Orthorhombic FeMnSb2O8 from first principles

FeMnSb2O8 was derived from CrMnSb2O8 (Cmmm) by replacing Cr by Fe.

r2SCAN: meta-GGA DFT (VASP), gave the structure
PBEsol: plane-wave DFT (VASP), relaxed for itself
PET-OMat-S: machine-learned potential, relaxed for itself

Computing times, on virtual CPUs of a shared Intel Xeon server
Method | k-points | One run
r2SCAN (VASP) | 8×8×6 | not given
r2SCAN (GPAW) | 8×8×6 | 15 min on 8 CPUs
PBEsol (VASP) | 8×8×6 | not given
HSE06 (VASP) | 4×4×3 | not given
PET-OMat-S | n/a | under 1 s on 1 CPU
PBEsol+DMFT (w2dynamics) | 8×8×6 | not given
One run is the wall time to compute the 12-atom cell from scratch, at fixed geometry with those k-points, plus any analysis of its bands, orbitals and charges, which differs between methods. DMFT's k-points and times are for primitive cells, which can have fewer atoms, and one run covers its bands and all the iterations of its loop.

r2SCAN tends to overstate a metal's moments. r2SCAN often misses the gap of magnetic compounds like this one. The formation energy's elemental references include antiferromagnetic fcc Mn. The density of states is a broadened average over interpolated bands, and can be 20% or more from the value at the Fermi level itself. The spins were started parallel, and another order may lie lower.

{"space_group": "Cmmm (No. 65)", "abc_angstrom": [6.455, 6.865, 6.078], "angles": [90, 90, 90], "sites": [["O", "4i", 0, 0.312, 0], ["O", "4j", 0, 0.3105, 0.5], ["O", "8o", 0.193, 0, 0.2476], ["Fe", "2d", 0, 0, 0.5], ["Mn", "2a", 0, 0, 0], ["Sb", "4l", 0, 0.5, 0.2483]]}

Method | Formation energy (eV/atom) | Spin moment per atom (μB) | Volume per atom (Å³) | Density of states within 0.4 eV of E_F (states/eV per atom)
r2SCAN | −1.740 | 0.75 | 11.22 | 0.15
PBEsol | −1.498 | 0.64 | 10.98 | 0.31
PET-OMat-S | n/a | n/a | 11.68 | n/a

It has no band gap in r2SCAN, and the states at the Fermi level are mainly Mn d and Fe d. Dynamical mean-field theory (PBEsol+DMFT in w2dynamics; U = 7.2 eV and J = 0.82 eV on Fe d; U = 6.8 eV and J = 0.76 eV on Mn d; a static U of 8 eV on O p and 2 eV on Sb p) describes the paramagnet at 600 K. Such results depend on U and J, and a gap is typically 0.6 eV off. The paramagnet is an insulator, whose states are 51% Fe and Mn d just below the gap and 65% just above. It has a gap of about 1.5 eV and unscreened d moments of up to 4.7 μB.

At 0 K, PET-OMat-S finds a vibration that is very soft or unstable.